Relaxed structures: ZrWCrC

In ZrWCrC, every W atom was replaced by Ti or Hf. Each began in the structure of ZrWCrC, and the atoms and the lattice relaxed within its symmetry.

ZrWCrC (P-6m2), unstable to distortion according to a learned potential, relaxed in PBEsol (VASP):
{"group": "P-6m2", "cell": {"a": 2.931, "c": 14.383}, "sites": [["C", "2g", 0, 0, 0.2807], ["Cr", "2i", "2/3", "1/3", 0.348], ["W", "1d", "1/3", "2/3", 0.5], ["W", "1e", "2/3", "1/3", 0], ["Zr", "2h", "1/3", "2/3", 0.1775]]}

ZrTiCrC (P-6m2), spin-polarized, unstable to distortion according to a learned potential, relaxed in PBEsol (VASP):
{"group": "P-6m2", "cell": {"a": 3.014, "c": 14.202}, "sites": [["C", "2g", 0, 0, 0.2819], ["Cr", "2i", "2/3", "1/3", 0.3482], ["Ti", "1d", "1/3", "2/3", 0.5], ["Ti", "1e", "2/3", "1/3", 0], ["Zr", "2h", "1/3", "2/3", 0.1792]]}

ZrHfCrC (P-6m2), spin-polarized, unstable to distortion according to a learned potential, relaxed in PBEsol (VASP):
{"group": "P-6m2", "cell": {"a": 3.068, "c": 14.735}, "sites": [["C", "2g", 0, 0, 0.2805], ["Cr", "2i", "2/3", "1/3", 0.343], ["Hf", "1d", "1/3", "2/3", 0.5], ["Hf", "1e", "2/3", "1/3", 0], ["Zr", "2h", "1/3", "2/3", 0.1842]]}

ZrHfCrC (P-6m2), held on the lattice of ZrWCrC, spin-polarized, relaxed in PBEsol (VASP):
{"group": "P-6m2", "cell": {"a": 2.931, "c": 14.383}, "sites": [["C", "2g", 0, 0, 0.2807], ["Cr", "2i", "2/3", "1/3", 0.3459], ["Hf", "1d", "1/3", "2/3", 0.5], ["Hf", "1e", "2/3", "1/3", 0], ["Zr", "2h", "1/3", "2/3", 0.1805]]}
